Crystal record: ErTi3N4 (P63/mmc)

ErTi3N4 was modelled from YHf3N4 (P63/mmc) by replacing Hf by Ti, then replacing Y by Er.

Method
Structure relaxed by PBEsol in a DFT program. Relaxed separately: the hybrid HSE06 and the machine-learned potential MACE-MPA-0.

Computing times, on virtual CPUs of a shared AMD EPYC server
Method | k-points | One run
PBEsol | 12×12×2 | 1.7 min on 2 CPUs
r2SCAN | 12×12×2 | 2.6 min on 2 CPUs
HSE06 | 11×11×2 | 6 min on 16 CPUs
MACE-MPA-0 | n/a | under 1 s on 1 CPU
One run is the wall time to compute the 16-atom cell from scratch, at fixed geometry with those k-points, plus any analysis of its bands, orbitals and charges, which differs between methods.

PBEsol: Without U the 4f levels lie too near the Fermi level. HSE06: An open 4f shell can settle in one of several states, which need not be the lowest. HSE06 tends to make a metal's bands too wide and its moments too large, so a GGA is often nearer to measurement. Bulk ErTi3N4 was computed with parallel spins. At its relaxed geometry under PBEsol, one antiparallel start ends within 15 meV per magnetic atom, so the true order is left open.

Structure
The crystal is hexagonal (P63/mmc). Its primitive cell in extended XYZ format, in Å:
16
Lattice="3.039 0 0 -1.5195 2.6318 0 0 0 20.3155" pbc="T T T"
N 0 0 3.537
N 0 0 16.778
N 0 0 13.695
N 0 0 6.621
N 0 1.755 1.189
N 1.519 0.877 19.126
N 1.519 0.877 11.347
N 0 1.755 8.968
Er 0 1.755 5.079
Er 1.519 0.877 15.237
Ti 0 0 0
Ti 0 0 10.158
Ti 0 1.755 12.57
Ti 1.519 0.877 7.746
Ti 1.519 0.877 2.412
Ti 0 1.755 17.903

Properties
Property | Method and value
Formation energy (eV/atom) | PBEsol gives −1.836, MACE-MPA-0 gives −1.730
Spin moment per atom (μB) | PBEsol gives 0.30, HSE06 gives 0.31
Volume per atom (Å³) | PBEsol gives 10.16, HSE06 gives 10.31, MACE-MPA-0 gives 10.45
Bulk modulus (GPa) | MACE-MPA-0 gives 236

It has no band gap in PBEsol, and the states at the Fermi level are mainly Er f and Ti d. It has none in HSE06 either.

Stability
At 0 K, MACE-MPA-0 finds no imaginary vibration in a supercell of 64 atoms.